Relaxed structures: Ba2SrMgO

In Ba2SrMgO, one Ba atom in 12 was replaced by K, Ca or Y. All runs used one cell of 30 atoms, in which the atoms and the lattice relaxed.

Ba2SrMgO (P4/mmm), relaxed in r2SCAN+rVV10:
{"group": "P4/mmm", "cell": {"a": 5.657, "c": 5.12}, "sites": [["Ba", "2e", 0, 0.5, 0.5], ["Mg", "1c", 0.5, 0.5, 0], ["O", "1b", 0, 0, 0.5], ["Sr", "1a", 0, 0, 0]]}

Ba2SrMgO (P4/mmm), relaxed in HSE03:
{"group": "P4/mmm", "cell": {"a": 5.728, "c": 5.104}, "sites": [["Ba", "2e", 0, 0.5, 0.5], ["Mg", "1c", 0.5, 0.5, 0], ["O", "1b", 0, 0, 0.5], ["Sr", "1a", 0, 0, 0]]}

Ba2SrMgO (P4/mmm), relaxed in HSE06:
{"group": "P4/mmm", "cell": {"a": 5.728, "c": 5.106}, "sites": [["Ba", "2e", 0, 0.5, 0.5], ["Mg", "1c", 0.5, 0.5, 0], ["O", "1b", 0, 0, 0.5], ["Sr", "1a", 0, 0, 0]]}

K substituting for Ba in Ba2SrMgO (P4/mmm), 1 in 12, relaxed in r2SCAN:
{"group": "Fmmm", "cell": {"a": 11.196, "b": 11.594, "c": 30.798}, "sites": [["Ba", "4b", 0, 0, 0.5], ["Ba", "8e", 0.25, 0.25, 0], ["Ba", "8i", 0, 0, 0.1676], ["Ba", "8i", 0, 0, 0.3339], ["Ba", "16j", 0.25, 0.25, 0.1666], ["K", "4a", 0, 0, 0], ["Mg", "8d", 0.25, 0, 0.25], ["Mg", "16n", 0.25, 0, 0.0844], ["O", "8h", 0, 0.234, 0.5], ["O", "16m", 0, 0.2493, 0.1665], ["Sr", "8c", 0, 0.25, 0.25], ["Sr", "16m", 0, 0.2467, 0.0821]]}

K substituting for Ba in Ba2SrMgO (P4/mmm), 1 in 12, relaxed in PBEsol:
{"group": "Fmmm", "cell": {"a": 11.085, "b": 11.354, "c": 30.346}, "sites": [["Ba", "4b", 0, 0, 0.5], ["Ba", "8e", 0.25, 0.25, 0], ["Ba", "8i", 0, 0, 0.1677], ["Ba", "8i", 0, 0, 0.3339], ["Ba", "16j", 0.25, 0.25, 0.1666], ["K", "4a", 0, 0, 0], ["Mg", "8d", 0.25, 0, 0.25], ["Mg", "16n", 0.2491, 0, 0.4153], ["O", "8h", 0, 0.2347, 0.5], ["O", "16m", 0, 0.2492, 0.1665], ["Sr", "8c", 0, 0.25, 0.25], ["Sr", "16m", 0, 0.246, 0.0822]]}

K substituting for Ba in Ba2SrMgO (P4/mmm), 1 in 12, relaxed in r2SCAN+rVV10:
{"group": "Fmmm", "cell": {"a": 11.155, "b": 11.467, "c": 30.713}, "sites": [["Ba", "4b", 0, 0, 0.5], ["Ba", "8e", 0.25, 0.25, 0], ["Ba", "8i", 0, 0, 0.1677], ["Ba", "8i", 0, 0, 0.3341], ["Ba", "16j", 0.25, 0.25, 0.1666], ["K", "4a", 0, 0, 0], ["Mg", "8d", 0.25, 0, 0.25], ["Mg", "16n", 0.2498, 0, 0.4157], ["O", "8h", 0, 0.2357, 0.5], ["O", "16m", 0, 0.2492, 0.1665], ["Sr", "8c", 0, 0.25, 0.25], ["Sr", "16m", 0, 0.2457, 0.0821]]}

K substituting for Ba in Ba2SrMgO (P4/mmm), 1 in 12, relaxed in HSE03:
{"group": "Fmmm", "cell": {"a": 11.089, "b": 11.84, "c": 30.714}, "sites": [["Ba", "4b", 0, 0, 0.5], ["Ba", "8e", 0.25, 0.25, 0], ["Ba", "8i", 0, 0, 0.1671], ["Ba", "8i", 0, 0, 0.3337], ["Ba", "16j", 0.25, 0.25, 0.1664], ["K", "4a", 0, 0, 0], ["Mg", "8d", 0.25, 0, 0.25], ["Mg", "16n", 0.2495, 0, 0.0844], ["O", "8h", 0, 0.2291, 0.5], ["O", "16m", 0, 0.2498, 0.1665], ["Sr", "8c", 0, 0.25, 0.25], ["Sr", "16m", 0, 0.2492, 0.0821]]}

K substituting for Ba in Ba2SrMgO (P4/mmm), 1 in 12, relaxed in HSE06:
{"group": "Fmmm", "cell": {"a": 11.027, "b": 11.911, "c": 30.758}, "sites": [["Ba", "4b", 0, 0, 0.5], ["Ba", "8e", 0.25, 0.25, 0], ["Ba", "8i", 0, 0, 0.1669], ["Ba", "8i", 0, 0, 0.3337], ["Ba", "16j", 0.25, 0.25, 0.1664], ["K", "4a", 0, 0, 0], ["Mg", "8d", 0.25, 0, 0.25], ["Mg", "16n", 0.2493, 0, 0.0843], ["O", "8h", 0, 0.2281, 0.5], ["O", "16m", 0, 0.2498, 0.3336], ["Sr", "8c", 0, 0.25, 0.25], ["Sr", "16m", 0, 0.25, 0.0821]]}

Ca substituting for Ba in Ba2SrMgO (P4/mmm), 1 in 12, relaxed in r2SCAN:
{"group": "Fmmm", "cell": {"a": 11.138, "b": 11.426, "c": 30.857}, "sites": [["Ba", "4a", 0, 0, 0], ["Ba", "8e", 0.25, 0.25, 0], ["Ba", "8i", 0, 0, 0.1624], ["Ba", "8i", 0, 0, 0.3319], ["Ba", "16j", 0.25, 0.25, 0.166], ["Ca", "4b", 0, 0, 0.5], ["Mg", "8c", 0, 0.25, 0.25], ["Mg", "16m", 0, 0.2488, 0.0812], ["O", "8g", 0.2202, 0, 0.5], ["O", "16n", 0.2468, 0, 0.3337], ["Sr", "8d", 0.25, 0, 0.25], ["Sr", "16n", 0.2337, 0, 0.4184]]}

Ca substituting for Ba in Ba2SrMgO (P4/mmm), 1 in 12, relaxed in PBEsol:
{"group": "Fmmm", "cell": {"a": 10.994, "b": 11.229, "c": 30.407}, "sites": [["Ba", "4a", 0, 0, 0], ["Ba", "8e", 0.25, 0.25, 0], ["Ba", "8i", 0, 0, 0.1627], ["Ba", "8i", 0, 0, 0.3319], ["Ba", "16j", 0.25, 0.25, 0.1661], ["Ca", "4b", 0, 0, 0.5], ["Mg", "8c", 0, 0.25, 0.25], ["Mg", "16m", 0, 0.2481, 0.0815], ["O", "8g", 0.2189, 0, 0.5], ["O", "16n", 0.2471, 0, 0.3337], ["Sr", "8d", 0.25, 0, 0.25], ["Sr", "16n", 0.2347, 0, 0.4183]]}

Ca substituting for Ba in Ba2SrMgO (P4/mmm), 1 in 12, relaxed in r2SCAN+rVV10:
{"group": "Fmmm", "cell": {"a": 11.068, "b": 11.335, "c": 30.781}, "sites": [["Ba", "4a", 0, 0, 0], ["Ba", "8e", 0.25, 0.25, 0], ["Ba", "8i", 0, 0, 0.1626], ["Ba", "8i", 0, 0, 0.332], ["Ba", "16j", 0.25, 0.25, 0.1661], ["Ca", "4b", 0, 0, 0.5], ["Mg", "8c", 0, 0.25, 0.25], ["Mg", "16m", 0, 0.249, 0.0813], ["O", "8g", 0.2217, 0, 0.5], ["O", "16n", 0.2472, 0, 0.3337], ["Sr", "8d", 0.25, 0, 0.25], ["Sr", "16n", 0.2345, 0, 0.4183]]}

Ca substituting for Ba in Ba2SrMgO (P4/mmm), 1 in 12, relaxed in HSE03:
{"group": "Fmmm", "cell": {"a": 11.146, "b": 11.547, "c": 30.708}, "sites": [["Ba", "4a", 0, 0, 0], ["Ba", "8e", 0.25, 0.25, 0], ["Ba", "8i", 0, 0, 0.1622], ["Ba", "8i", 0, 0, 0.3316], ["Ba", "16j", 0.25, 0.25, 0.1659], ["Ca", "4b", 0, 0, 0.5], ["Mg", "8c", 0, 0.25, 0.25], ["Mg", "16m", 0, 0.2479, 0.0813], ["O", "8g", 0.2187, 0, 0.5], ["O", "16n", 0.2459, 0, 0.3337], ["Sr", "8d", 0.25, 0, 0.25], ["Sr", "16n", 0.2329, 0, 0.4185]]}

Ca substituting for Ba in Ba2SrMgO (P4/mmm), 1 in 12, relaxed in HSE06:
{"group": "Fmmm", "cell": {"a": 10.922, "b": 11.728, "c": 30.92}, "sites": [["Ba", "4a", 0, 0, 0], ["Ba", "8e", 0.25, 0.25, 0], ["Ba", "8i", 0, 0, 0.1625], ["Ba", "8i", 0, 0, 0.3322], ["Ba", "16j", 0.25, 0.25, 0.1659], ["Ca", "4b", 0, 0, 0.5], ["Mg", "8c", 0, 0.25, 0.25], ["Mg", "16m", 0, 0.2492, 0.0814], ["O", "8g", 0.2241, 0, 0.5], ["O", "16n", 0.2475, 0, 0.3337], ["Sr", "8d", 0.25, 0, 0.25], ["Sr", "16n", 0.2344, 0, 0.4187]]}

Y substituting for Ba in Ba2SrMgO (P4/mmm), 1 in 12, relaxed in r2SCAN:
{"group": "Fmmm", "cell": {"a": 11.245, "b": 11.411, "c": 30.663}, "sites": [["Ba", "4a", 0, 0, 0], ["Ba", "8e", 0.25, 0.25, 0], ["Ba", "8i", 0, 0, 0.1615], ["Ba", "8i", 0, 0, 0.3313], ["Ba", "16j", 0.25, 0.25, 0.1659], ["Mg", "8c", 0, 0.25, 0.25], ["Mg", "16m", 0, 0.2488, 0.421], ["O", "8g", 0.1997, 0, 0.5], ["O", "16n", 0.2454, 0, 0.334], ["Sr", "8d", 0.25, 0, 0.25], ["Sr", "16n", 0.2311, 0, 0.4174], ["Y", "4b", 0, 0, 0.5]]}

Y substituting for Ba in Ba2SrMgO (P4/mmm), 1 in 12, relaxed in PBEsol:
{"group": "Fmmm", "cell": {"a": 11.075, "b": 11.223, "c": 30.224}, "sites": [["Ba", "4a", 0, 0, 0], ["Ba", "8e", 0.25, 0.25, 0], ["Ba", "8i", 0, 0, 0.162], ["Ba", "8i", 0, 0, 0.3317], ["Ba", "16j", 0.25, 0.25, 0.166], ["Mg", "8c", 0, 0.25, 0.25], ["Mg", "16m", 0, 0.2486, 0.4207], ["O", "8g", 0.2006, 0, 0.5], ["O", "16n", 0.2467, 0, 0.334], ["Sr", "8d", 0.25, 0, 0.25], ["Sr", "16n", 0.2335, 0, 0.4174], ["Y", "4b", 0, 0, 0.5]]}

Y substituting for Ba in Ba2SrMgO (P4/mmm), 1 in 12, relaxed in r2SCAN+rVV10:
{"group": "Fmmm", "cell": {"a": 11.153, "b": 11.323, "c": 30.607}, "sites": [["Ba", "4a", 0, 0, 0], ["Ba", "8e", 0.25, 0.25, 0], ["Ba", "8i", 0, 0, 0.1617], ["Ba", "8i", 0, 0, 0.3316], ["Ba", "16j", 0.25, 0.25, 0.166], ["Mg", "8c", 0, 0.25, 0.25], ["Mg", "16m", 0, 0.2487, 0.4209], ["O", "8g", 0.2016, 0, 0.5], ["O", "16n", 0.2463, 0, 0.334], ["Sr", "8d", 0.25, 0, 0.25], ["Sr", "16n", 0.2323, 0, 0.4174], ["Y", "4b", 0, 0, 0.5]]}

Y substituting for Ba in Ba2SrMgO (P4/mmm), 1 in 12, relaxed in HSE03:
{"group": "Fmmm", "cell": {"a": 11.306, "b": 11.513, "c": 30.473}, "sites": [["Ba", "4a", 0, 0, 0], ["Ba", "8e", 0.25, 0.25, 0], ["Ba", "8i", 0, 0, 0.1613], ["Ba", "8i", 0, 0, 0.3309], ["Ba", "16j", 0.25, 0.25, 0.166], ["Mg", "8c", 0, 0.25, 0.25], ["Mg", "16m", 0, 0.2496, 0.4209], ["O", "8g", 0.1963, 0, 0.5], ["O", "16n", 0.2438, 0, 0.334], ["Sr", "8d", 0.25, 0, 0.25], ["Sr", "16n", 0.2301, 0, 0.4172], ["Y", "4b", 0, 0, 0.5]]}

Y substituting for Ba in Ba2SrMgO (P4/mmm), 1 in 12, relaxed in HSE06:
{"group": "Fmmm", "cell": {"a": 11.266, "b": 11.55, "c": 30.514}, "sites": [["Ba", "4a", 0, 0, 0], ["Ba", "8e", 0.25, 0.25, 0], ["Ba", "8i", 0, 0, 0.1613], ["Ba", "8i", 0, 0, 0.3309], ["Ba", "16j", 0.25, 0.25, 0.1659], ["Mg", "8c", 0, 0.25, 0.25], ["Mg", "16m", 0, 0.2498, 0.421], ["O", "8g", 0.197, 0, 0.5], ["O", "16n", 0.2438, 0, 0.334], ["Sr", "8d", 0.25, 0, 0.25], ["Sr", "16n", 0.2298, 0, 0.4173], ["Y", "4b", 0, 0, 0.5]]}
